Tetragonal Fe7Co4Pt3 from first principles

This crystal was built from Fe7Co4Ni3 (P4/mmm; itself made from CoFe by substitution) by replacing Ni by Pt.

Method
The DFT code relaxed the cell in PBE, with the DFT code's soft PAW datasets, plane waves to 420 eV, Gaussian smearing of 0.1 eV. That geometry also served for r2SCAN.

Computing times, on virtual CPUs of a shared Intel Xeon (Granite Rapids) server
Method | k-points | One run
PBE | 12×12×2 | 1.8 min on 8 CPUs
r2SCAN | 12×12×2 | 2.7 min on 6 CPUs
One run is the wall time to compute the 14-atom cell from scratch, at fixed geometry with those k-points, plus any analysis of its bands, orbitals and charges, which differs between methods.

The density of states is a broadened average over interpolated bands, and can be 20% or more from the value at the Fermi level itself. The spins were started parallel, and another order may lie lower.

Structure
The crystal is tetragonal (P4/mmm). Its primitive cell in POSCAR format:
Fe7Co4Pt3
1.0
0 2.7832 0
0 0 2.7832
22.7987 0 0
Fe Co Pt
7 4 3
Direct
0 0 0.742
0 0 0.8716
0 0 0
0 0 0.1284
0 0 0.258
0 0 0.4194
0 0 0.5806
0.5 0.5 0.8087
0.5 0.5 0.936
0.5 0.5 0.064
0.5 0.5 0.1913
0.5 0.5 0.3377
0.5 0.5 0.5
0.5 0.5 0.6623

Properties
Method | Formation energy (eV/atom) | Spin moment per atom (μB) | Volume per atom (Å³) | Density of states within 0.4 eV of E_F (states/eV per atom)
PBE | −0.118 | 2.02 | 12.61 | 0.78
r2SCAN | n/a | 2.14 | n/a | 0.51

It has no band gap in PBE, and the states at the Fermi level are mainly Fe d. The machine-learned potential SevenNet-l3i5 has no result, as it relaxes the parent to another structure. The force field EAM has no result, as it relaxes the crystal to another structure.